Relaxed structures: GeSb2Te4

In GeSb2Te4, one Ge atom in 4 was replaced by Al, Ag or In. All runs used one cell of 28 atoms, in which the atoms and the lattice relaxed.

Al substituting for Ge in GeSb2Te4 (R3m), 1 in 4, relaxed in LDA (CP2K):
{"group": "R3m", "cell": {"a": 8.425, "c": 40.427}, "sites": [["Al", "3a", 0, 0, 0.5707], ["Ge", "9b", 0.0014, 0.5007, 0.5707], ["Sb", "3a", 0, 0, 0.4272], ["Sb", "3a", 0, 0, 0.9956], ["Sb", "9b", 0.1667, 0.3334, 0.3303], ["Sb", "9b", 0.167, 0.3339, 0.762], ["Te", "3a", 0, 0, 0.1377], ["Te", "3a", 0, 0, 0.2871], ["Te", "3a", 0, 0, 0.7117], ["Te", "3a", 0, 0, 0.8687], ["Te", "9b", 0.0013, 0.5007, 0.1371], ["Te", "9b", 0.0016, 0.5008, 0.711], ["Te", "9b", 0.0081, 0.504, 0.2858], ["Te", "9b", 0.1692, 0.3383, 0.2035]]}

Ag substituting for Ge in GeSb2Te4 (R3m), 1 in 4, relaxed in LDA (CP2K):
{"group": "R3m", "cell": {"a": 8.423, "c": 40.102}, "sites": [["Ag", "3a", 0, 0, 0.4293], ["Ge", "9b", 0.0064, 0.5032, 0.4311], ["Sb", "3a", 0, 0, 0.0046], ["Sb", "3a", 0, 0, 0.5719], ["Sb", "9b", 0.0017, 0.5008, 0.003], ["Sb", "9b", 0.0025, 0.5012, 0.5704], ["Te", "3a", 0, 0, 0.1319], ["Te", "3a", 0, 0, 0.2877], ["Te", "3a", 0, 0, 0.7131], ["Te", "3a", 0, 0, 0.8601], ["Te", "9b", 0.1675, 0.3349, 0.4646], ["Te", "9b", 0.1675, 0.335, 0.195], ["Te", "9b", 0.1678, 0.3357, 0.6218], ["Te", "9b", 0.1706, 0.3411, 0.0479]]}

In substituting for Ge in GeSb2Te4 (R3m), 1 in 4, relaxed in LDA (CP2K):
{"group": "R3m", "cell": {"a": 8.478, "c": 40.469}, "sites": [["Ge", "9b", 0.1679, 0.3359, 0.4034], ["In", "3a", 0, 0, 0.0705], ["Sb", "3a", 0, 0, 0.4976], ["Sb", "3a", 0, 0, 0.9281], ["Sb", "9b", 0.1667, 0.3334, 0.8306], ["Sb", "9b", 0.1668, 0.3336, 0.2616], ["Te", "3a", 0, 0, 0.2116], ["Te", "3a", 0, 0, 0.369], ["Te", "3a", 0, 0, 0.6368], ["Te", "3a", 0, 0, 0.7875], ["Te", "9b", 0.0002, 0.5001, 0.7875], ["Te", "9b", 0.0116, 0.5058, 0.368], ["Te", "9b", 0.167, 0.3339, 0.9702], ["Te", "9b", 0.1671, 0.3341, 0.545]]}
